Relaxed structures: LiNbSe3

The Li and Nb atoms of LiNbSe3 were arranged in different patterns on the sites that they share. All patterns used one cell of 10 atoms with 4 of these sites, and the atoms and the lattice relaxed.

LiNbSe3 (C2/m), unstable to distortion according to a learned potential, relaxed in r2SCAN (VASP):
{"group": "C2/m", "cell": {"a": 6.432, "b": 11.234, "c": 6.624, "beta": 108.68}, "sites": [["Li", "4h", 0, 0.3367, 0.5], ["Nb", "4g", 0, 0.166, 0], ["Se", "4i", 0.2286, 0, 0.2373], ["Se", "8j", 0.2495, 0.174, 0.7632]]}

LiNbSe3 (C2/c), unstable to distortion according to a learned potential, relaxed in PBEsol (VASP):
{"group": "C2/c", "cell": {"a": 6.612, "b": 10.889, "c": 6.249, "beta": 110.86}, "sites": [["Li", "4e", 0, 0.082, 0.75], ["Nb", "4e", 0, 0.4175, 0.75], ["Se", "4c", 0.25, 0.25, 0], ["Se", "8f", 0.2332, 0.4127, 0.4995]]}

LiNbSe3 (C2/c), unstable to distortion according to a learned potential, relaxed in PBE (CP2K):
{"group": "C2/c", "cell": {"a": 6.801, "b": 11.207, "c": 6.418, "beta": 111.9}, "sites": [["Li", "4e", 0, 0.0856, 0.75], ["Nb", "4e", 0, 0.4175, 0.75], ["Se", "4c", 0.25, 0.25, 0], ["Se", "8f", 0.2311, 0.4178, 0.5057]]}

LiNbSe3 (C2), relaxed in r2SCAN (VASP):
{"group": "C2", "cell": {"a": 6.276, "b": 11.973, "c": 3.597, "beta": 124.89}, "sites": [["Li", "2a", 0, 0.826, 0], ["Nb", "2a", 0, 0.1627, 0], ["Se", "2b", 0, 0.0108, 0.5], ["Se", "2b", 0, 0.3205, 0.5], ["Se", "2b", 0, 0.6642, 0.5]]}

LiNbSe3 (C2), relaxed in PBEsol (VASP):
{"group": "C2", "cell": {"a": 6.164, "b": 11.859, "c": 3.458, "beta": 124.02}, "sites": [["Li", "2a", 0, 0.8245, 0], ["Nb", "2a", 0, 0.1644, 0], ["Se", "2b", 0, 0.0071, 0.5], ["Se", "2b", 0, 0.3275, 0.5], ["Se", "2b", 0, 0.6606, 0.5]]}

LiNbSe3 (C2), relaxed in PBE (CP2K):
{"group": "C2", "cell": {"a": 6.301, "b": 12.247, "c": 3.575, "beta": 124.46}, "sites": [["Li", "2a", 0, 0.821, 0], ["Nb", "2a", 0, 0.1644, 0], ["Se", "2b", 0, 0.0129, 0.5], ["Se", "2b", 0, 0.3225, 0.5], ["Se", "2b", 0, 0.6634, 0.5]]}
